Relaxed structures: GaS

In GaS, every Ga atom was replaced by Al or In. Each began in the structure of GaS, and the atoms and the lattice relaxed within its symmetry.

GaS (P63/mmc), relaxed in sX-LDA (VASP):
{"group": "P6_3/mmc", "cell": {"a": 3.567, "c": 15.381}, "sites": [["Ga", "4e", 0, 0, 0.1701], ["S", "4f", "1/3", "2/3", 0.1009]]}

AlS (P63/mmc), relaxed in HSE06+D3 (VASP):
{"group": "P6_3/mmc", "cell": {"a": 3.547, "c": 16.19}, "sites": [["Al", "4e", 0, 0, 0.1702], ["S", "4f", "1/3", "2/3", 0.1054]]}

AlS (P63/mmc), relaxed in rVV10 (our DFT code):
{"group": "P6_3/mmc", "cell": {"a": 3.61, "c": 15.758}, "sites": [["Al", "4e", 0, 0, 0.1677], ["S", "4f", "1/3", "2/3", 0.1008]]}

AlS (P63/mmc), relaxed in r2SCAN+D3(BJ) (our DFT code):
{"group": "P6_3/mmc", "cell": {"a": 3.558, "c": 15.857}, "sites": [["Al", "4e", 0, 0, 0.1685], ["S", "4f", "1/3", "2/3", 0.1025]]}

AlS (P63/mmc), relaxed in LDA (VASP):
{"group": "P6_3/mmc", "cell": {"a": 3.52, "c": 15.596}, "sites": [["Al", "4e", 0, 0, 0.1674], ["S", "4f", "1/3", "2/3", 0.0987]]}

AlS (P63/mmc), relaxed in sX-LDA (VASP):
{"group": "P6_3/mmc", "cell": {"a": 3.517, "c": 15.723}, "sites": [["Al", "4e", 0, 0, 0.1685], ["S", "4f", "1/3", "2/3", 0.1021]]}

InS (P63/mmc), relaxed in HSE06+D3 (VASP):
{"group": "P6_3/mmc", "cell": {"a": 3.872, "c": 16.54}, "sites": [["In", "4e", 0, 0, 0.1656], ["S", "4f", "1/3", "2/3", 0.0959]]}

InS (P63/mmc), relaxed in rVV10 (our DFT code):
{"group": "P6_3/mmc", "cell": {"a": 3.947, "c": 16.051}, "sites": [["In", "4e", 0, 0, 0.1617], ["S", "4f", "1/3", "2/3", 0.088]]}

InS (P63/mmc), relaxed in r2SCAN+D3(BJ) (our DFT code):
{"group": "P6_3/mmc", "cell": {"a": 3.871, "c": 16.25}, "sites": [["In", "4e", 0, 0, 0.1642], ["S", "4f", "1/3", "2/3", 0.0924]]}

InS (P63/mmc), relaxed in LDA (VASP):
{"group": "P6_3/mmc", "cell": {"a": 3.825, "c": 15.633}, "sites": [["In", "4e", 0, 0, 0.1621], ["S", "4f", "1/3", "2/3", 0.0869]]}

InS (P63/mmc), relaxed in sX-LDA (VASP):
{"group": "P6_3/mmc", "cell": {"a": 3.851, "c": 15.955}, "sites": [["In", "4e", 0, 0, 0.1626], ["S", "4f", "1/3", "2/3", 0.0901]]}

AlS (P63/mmc), held on the lattice of GaS, relaxed in HSE06+D3 (VASP):
{"group": "P6_3/mmc", "cell": {"a": 3.584, "c": 15.812}, "sites": [["Al", "4e", 0, 0, 0.1686], ["S", "4f", "1/3", "2/3", 0.1035]]}

AlS (P63/mmc), held on the lattice of GaS, relaxed in rVV10 (our DFT code):
{"group": "P6_3/mmc", "cell": {"a": 3.655, "c": 15.404}, "sites": [["Al", "4e", 0, 0, 0.1661], ["S", "4f", "1/3", "2/3", 0.0994]]}

AlS (P63/mmc), held on the lattice of GaS, relaxed in r2SCAN+D3(BJ) (our DFT code):
{"group": "P6_3/mmc", "cell": {"a": 3.579, "c": 15.504}, "sites": [["Al", "4e", 0, 0, 0.1669], ["S", "4f", "1/3", "2/3", 0.1005]]}

AlS (P63/mmc), held on the lattice of GaS, relaxed in LDA (VASP):
{"group": "P6_3/mmc", "cell": {"a": 3.54, "c": 15.08}, "sites": [["Al", "4e", 0, 0, 0.1651], ["S", "4f", "1/3", "2/3", 0.0952]]}

AlS (P63/mmc), held on the lattice of GaS, relaxed in sX-LDA (VASP):
{"group": "P6_3/mmc", "cell": {"a": 3.567, "c": 15.391}, "sites": [["Al", "4e", 0, 0, 0.1669], ["S", "4f", "1/3", "2/3", 0.1008]]}
